Relaxed structures: Cu2CdSnSe4

In Cu2CdSnSe4, one Se atom in 16 was replaced by C or O. All runs used one cell of 32 atoms, in which the atoms and the lattice relaxed.

C substituting for Se in Cu2CdSnSe4 (I-42m), 1 in 16, relaxed in r2SCAN:
32
Lattice="5.7859 -5.7859 -0.0182 5.7643 5.7643 0 -5.793 0.0287 11.3958" pbc="T T T"
Cd 0.022 -0.022 0.03
Cd 5.785 -0.02 0.034
Sn 2.926 2.839 0.072
Se 4.242 -1.461 1.634
Se 7.226 1.522 1.634
Se 1.493 1.407 1.704
Se 4.358 4.272 1.704
Cu 5.741 -2.922 2.826
Cu 8.686 0.024 2.826
Cu 2.571 -0.292 3.147
Cu 6.056 3.193 3.147
Se 4.376 1.388 4.035
Se 4.359 -4.359 4.137
Se 7.192 -1.428 4.078
C 1.316 -1.316 4.136
Cd 2.658 -2.658 5.327
Sn 0.158 -0.158 5.497
Sn 5.771 -0.007 5.679
Cd 2.91 2.854 5.699
Se 1.451 -4.281 7.188
Se 4.281 -1.451 7.188
Se -1.377 -1.375 7.241
Se 1.375 1.377 7.241
Cu 0.006 -2.878 8.508
Cu -2.89 0.046 8.461
Cu 2.878 -0.006 8.508
Cu -0.046 2.89 8.461
Se 1.442 4.323 9.73
Se 1.484 -1.484 9.834
Se -1.482 1.482 9.791
Se 4.299 1.465 9.791
Sn 2.857 2.908 11.372

C substituting for Se in Cu2CdSnSe4 (I-42m), 1 in 16, relaxed in PBEsol:
32
Lattice="5.7366 -5.7366 -0.0169 5.7143 5.7143 0 -5.742 0.0277 11.3199" pbc="T T T"
Cd 0.026 -0.026 0.036
Cd 5.728 -0.014 0.043
Sn 2.895 2.819 0.071
Se 4.211 -1.433 1.653
Se 1.474 1.379 1.719
Se 7.147 1.503 1.653
Se 4.335 4.24 1.719
Cu 5.695 -2.893 2.805
Cu 8.608 0.019 2.805
Cu 2.578 -0.273 3.135
Cu 5.987 3.136 3.135
Se 7.146 -1.432 4.034
Se 4.332 1.383 3.98
Se 4.308 -4.308 4.095
C 1.317 -1.317 4.082
Cd 2.629 -2.629 5.29
Sn 0.163 -0.163 5.447
Sn 5.724 -0.01 5.644
Cd 2.892 2.822 5.656
Se 1.456 -4.225 7.156
Se 4.225 -1.456 7.156
Se -1.373 -1.371 7.205
Se 1.371 1.373 7.205
Cu -2.866 0.046 8.405
Cu -0.046 2.866 8.405
Cu 0.006 -2.854 8.454
Cu 2.854 -0.006 8.454
Se 1.418 4.297 9.643
Se 1.453 -1.453 9.749
Se 4.28 1.434 9.708
Se -1.459 1.459 9.705
Sn 2.834 2.881 11.298

O substituting for Se in Cu2CdSnSe4 (I-42m), 1 in 16, relaxed in r2SCAN:
32
Lattice="5.7986 -5.7986 0.0197 5.8025 5.8025 0 -5.7811 -0.0214 11.2584" pbc="T T T"
Cd 5.79 0.013 0.149
Sn 2.966 2.836 0.076
Se 4.18 -1.442 1.685
Se 1.475 1.423 1.65
Se 7.244 1.623 1.685
Se 4.379 4.327 1.65
Cu 5.77 -2.865 2.772
Cu 8.668 0.032 2.772
Cu 2.643 -0.162 3.109
Cu 5.964 3.159 3.109
Se 4.404 -4.404 4.017
Se 7.228 -1.426 4.049
Se 4.413 1.389 4.015
O 1.306 -1.306 4.276
Cd 2.733 -2.733 5.331
Sn 0.122 -0.122 5.453
Sn 5.807 -0.004 5.645
Cd 2.926 2.877 5.62
Se 1.499 -4.333 7.127
Se -1.305 -1.459 7.147
Se 4.333 -1.499 7.127
Se 1.459 1.305 7.147
Cu -2.836 -0.015 8.337
Cu 0.015 2.836 8.337
Cu 0.079 -2.927 8.473
Cu 2.927 -0.079 8.473
Se 1.518 4.284 9.566
Se -1.422 1.422 9.674
Se 4.354 1.448 9.668
Se 1.516 -1.516 9.813
Sn 2.915 2.888 11.248
Cd 0.053 5.75 11.23

O substituting for Se in Cu2CdSnSe4 (I-42m), 1 in 16, relaxed in PBEsol:
32
Lattice="5.7549 -5.7549 0.0191 5.7547 5.7547 0 -5.736 -0.0187 11.1775" pbc="T T T"
Cd 5.742 0.013 0.149
Sn 2.946 2.809 0.075
Se 4.144 -1.407 1.693
Se 1.449 1.406 1.662
Se 7.162 1.61 1.693
Se 4.349 4.306 1.662
Cu 5.72 -2.829 2.744
Cu 8.584 0.035 2.744
Cu 2.618 -0.148 3.098
Cu 5.903 3.137 3.098
Se 4.358 -4.358 3.957
Se 7.186 -1.432 4.004
Se 4.376 1.379 3.955
O 1.316 -1.316 4.215
Cd 2.723 -2.723 5.3
Sn 0.123 -0.123 5.406
Sn 5.764 -0.009 5.606
Cd 2.912 2.843 5.574
Se 1.5 -4.287 7.098
Se -1.305 -1.458 7.115
Se 4.287 -1.5 7.098
Se 1.458 1.305 7.115
Cu -2.815 -0.016 8.275
Cu 0.016 2.815 8.275
Cu 0.078 -2.902 8.414
Cu 2.902 -0.078 8.414
Se 1.498 4.256 9.478
Se -1.399 1.399 9.579
Se 4.337 1.417 9.581
Se 1.492 -1.492 9.729
Sn 2.897 2.858 11.168
Cd 0.057 5.697 11.153
